In2SnGeTe4 (P2/m)

The starting structure is a calculated one from the Alexandria database (agm004810233).

VASP relaxed the cell in r2SCAN, with PBE PAW potentials (Ge_d, In_d, Sn_d, Te), a 500 eV cutoff, Gaussian smearing of 0.1 eV. A copy was also relaxed with PBEsol (VASP), the machine-learned potential PET-OMat-S and SOGGA (VASP).

Computing times, on virtual CPUs of a shared Intel Xeon server
Method | k-points | One run
r2SCAN (VASP) | 5×8×5 | not given
r2SCAN (GPAW) | 5×8×5 | 5.1 min on 8 CPUs
PBEsol (VASP) | 5×8×5 | not given
SOGGA (VASP) | 5×8×5 | not given
HSE06 (VASP) | 4×8×4 | not given
PET-OMat-S | n/a | under 1 s on 1 CPU
One run is the wall time to compute the 8-atom cell from scratch, at fixed geometry with those k-points, plus any analysis of its bands, orbitals and charges, which differs between methods. HSE06 (VASP) takes its exact exchange from every second k-point along each axis.

SOGGA is a GGA for solids, which keeps the gradient expansion to second order. The density of states is a broadened average over interpolated bands, and can be 20% or more from the value at the Fermi level itself.

data_In2SnGeTe4
_symmetry_space_group_name_H-M 'P2/m'
_symmetry_Int_Tables_number 10
_cell_length_a 7.559
_cell_length_b 4.398
_cell_length_c 7.597
_cell_angle_alpha 90
_cell_angle_beta 109.03
_cell_angle_gamma 90
loop_
_atom_site_label
_atom_site_fract_x
_atom_site_fract_y
_atom_site_fract_z
Ge1 0.5 0 0.5
In1 0 0 0
In2 0 0.5 0.5
Sn1 0.5 0.5 0
Te1 0.2521 0 0.7415
Te2 0.2586 0.5 0.2634

Property | r2SCAN | PBEsol | PET-OMat-S | SOGGA
Formation energy (eV/atom) | −0.240 | −0.217 | −0.250 | −0.212
Volume per atom (Å³) | 29.84 | 28.83 | 30.49 | 28.24
Bulk modulus (GPa) | n/a | n/a | 42 | n/a
Density of states at E_F (states/eV per atom) | 0.40 | 0.43 | n/a | 0.42

It has no band gap in r2SCAN, and the states at the Fermi level are mainly Te p and In s. It has none in HSE06 either.

At 0 K, PET-OMat-S finds no imaginary vibration in a supercell of 16 atoms.